Relaxed structures: NbV4Fe5

Films of NbV4Fe5 with (110) faces were cut to different thicknesses. Each has the bulk's composition, and bare surfaces. Indices refer to the conventional cell of the ordered crystal (P4/mmm). The in-plane lattice was held at the bulk's, and all atoms relaxed.

The (110) surface of NbV4Fe5 (P4/mmm), 4.0 Å film, spin-polarized, relaxed in PBEsol (doubtful):
20
Lattice="15.0614 0 0 0 3.9637 0 0 0 14.9819" pbc="T T F"
Nb 0 1.982 6.339
V 3.039 1.982 6.486
V 6.031 1.982 6.499
V 9.03 1.982 6.499
V 12.022 1.982 6.486
Fe 1.622 0 6.691
Fe 4.553 0 6.696
Fe 7.531 0 6.706
Fe 10.508 0 6.696
Fe 13.439 0 6.691
Fe 1.622 1.982 8.291
Fe 4.553 1.982 8.286
Fe 7.531 1.982 8.276
Fe 10.508 1.982 8.286
Fe 13.439 1.982 8.291
V 3.039 0 8.496
V 6.031 0 8.483
V 9.03 0 8.483
V 12.022 0 8.496
Nb 0 0 8.643

The (110) surface of NbV4Fe5 (P4/mmm), 4.0 Å film, spin-polarized, relaxed in r2SCAN (doubtful):
20
Lattice="15.0132 0 0 0 4.1735 0 0 0 14.9819" pbc="T T F"
Nb 0 2.087 6.313
V 3.047 2.087 6.426
V 6.022 2.087 6.425
V 8.992 2.087 6.425
V 11.966 2.087 6.426
Fe 4.538 0 6.641
Fe 7.507 0 6.64
Fe 10.475 0 6.641
Fe 1.563 0 6.669
Fe 13.45 0 6.669
Fe 1.563 2.087 8.313
Fe 4.538 2.087 8.34
Fe 7.507 2.087 8.342
Fe 10.475 2.087 8.34
Fe 13.45 2.087 8.313
V 3.047 0 8.556
V 6.022 0 8.557
V 8.992 0 8.557
V 11.966 0 8.556
Nb 0 0 8.669

The (110) surface of NbV4Fe5 (P4/mmm), 5.9 Å film, spin-polarized, relaxed in PBEsol:
30
Lattice="15.0614 0 0 0 3.9637 0 0 0 16.9638" pbc="T T F"
V 3.114 1.982 6.441
V 6.067 1.982 6.427
V 8.994 1.982 6.427
V 11.947 1.982 6.441
Nb 0 1.982 6.51
Fe 1.824 0 6.663
Fe 4.68 0 6.653
Fe 7.531 0 6.658
Fe 10.382 0 6.653
Fe 13.237 0 6.663
Nb 0 0 8.482
V 3.214 0 8.482
V 6.091 0 8.482
V 8.971 0 8.482
V 11.847 0 8.482
Fe 1.982 1.982 8.482
Fe 4.737 1.982 8.482
Fe 7.531 1.982 8.482
Fe 10.324 1.982 8.482
Fe 13.079 1.982 8.482
Fe 1.824 0 10.301
Fe 4.68 0 10.31
Fe 7.531 0 10.305
Fe 10.382 0 10.31
Fe 13.237 0 10.301
Nb 0 1.982 10.453
V 3.114 1.982 10.523
V 6.067 1.982 10.537
V 8.994 1.982 10.537
V 11.947 1.982 10.523

The (110) surface of NbV4Fe5 (P4/mmm), 5.9 Å film, spin-polarized, relaxed in r2SCAN (doubtful):
30
Lattice="15.0132 0 0 0 4.1735 0 0 0 16.9638" pbc="T T F"
Nb 0 2.087 6.32
V 3.067 2.087 6.414
V 6.026 2.087 6.431
V 8.987 2.087 6.431
V 11.946 2.087 6.414
Fe 1.656 0 6.47
Fe 4.562 0 6.481
Fe 7.507 0 6.488
Fe 10.451 0 6.481
Fe 13.357 0 6.47
Nb 0 0 8.482
V 3.075 0 8.482
V 6.022 0 8.482
V 8.992 0 8.482
V 11.938 0 8.482
Fe 1.661 2.087 8.482
Fe 4.549 2.087 8.482
Fe 7.507 2.087 8.482
Fe 10.464 2.087 8.482
Fe 13.352 2.087 8.482
Fe 1.656 0 10.494
Fe 4.562 0 10.483
Fe 7.507 0 10.475
Fe 10.451 0 10.483
Fe 13.357 0 10.494
V 3.067 2.087 10.549
V 6.026 2.087 10.532
V 8.987 2.087 10.532
V 11.946 2.087 10.549
Nb 0 2.087 10.644

The (110) surface of NbV4Fe5 (P4/mmm), 7.9 Å film, spin-polarized, relaxed in PBEsol:
40
Lattice="15.0614 0 0 0 3.9637 0 0 0 18.9456" pbc="T T F"
V 3.11 1.982 6.412
V 6.061 1.982 6.391
V 9 1.982 6.391
V 11.951 1.982 6.412
Nb 0 1.982 6.586
Fe 1.853 0 6.691
Fe 4.703 0 6.659
Fe 7.531 0 6.668
Fe 10.358 0 6.659
Fe 13.208 0 6.691
V 3.202 0 8.442
V 6.089 0 8.436
V 8.973 0 8.436
V 11.859 0 8.442
Fe 1.971 1.982 8.479
Fe 4.731 1.982 8.459
Fe 7.531 1.982 8.458
Fe 10.33 1.982 8.459
Fe 13.091 1.982 8.479
Nb 0 0 8.561
Nb 0 1.982 10.384
Fe 1.971 0 10.467
Fe 4.731 0 10.486
Fe 7.531 0 10.488
Fe 10.33 0 10.486
Fe 13.091 0 10.467
V 3.202 1.982 10.503
V 6.089 1.982 10.51
V 8.973 1.982 10.51
V 11.859 1.982 10.503
Fe 1.853 1.982 12.255
Fe 4.703 1.982 12.286
Fe 7.531 1.982 12.278
Fe 10.358 1.982 12.286
Fe 13.208 1.982 12.255
Nb 0 0 12.36
V 3.11 0 12.534
V 11.951 0 12.534
V 6.061 0 12.554
V 9 0 12.554

The (110) surface of NbV4Fe5 (P4/mmm), 7.9 Å film, spin-polarized, relaxed in r2SCAN (doubtful):
40
Lattice="15.0132 0 0 0 4.1735 0 0 0 18.9456" pbc="T T F"
Nb 0 2.087 6.229
V 3.075 2.087 6.343
V 11.939 2.087 6.343
Fe 1.644 0 6.402
Fe 4.559 0 6.434
Fe 7.507 0 6.437
Fe 10.454 0 6.434
Fe 13.369 0 6.402
V 6.032 2.087 6.374
V 8.981 2.087 6.374
Nb 0 0 8.424
V 3.072 0 8.425
V 6.028 0 8.435
V 8.985 0 8.435
V 11.942 0 8.425
Fe 1.673 2.087 8.363
Fe 4.556 2.087 8.426
Fe 7.507 2.087 8.424
Fe 10.458 2.087 8.426
Fe 13.34 2.087 8.363
Fe 4.556 0 10.52
Fe 7.507 0 10.522
Fe 10.458 0 10.52
Nb 0 2.087 10.522
V 3.072 2.087 10.521
V 6.028 2.087 10.511
V 8.985 2.087 10.511
V 11.942 2.087 10.521
Fe 1.673 0 10.582
Fe 13.34 0 10.582
Fe 1.644 2.087 12.544
Fe 4.559 2.087 12.512
Fe 7.507 2.087 12.508
Fe 10.454 2.087 12.512
Fe 13.369 2.087 12.544
V 3.075 0 12.603
V 6.032 0 12.572
V 8.981 0 12.572
V 11.939 0 12.603
Nb 0 0 12.717
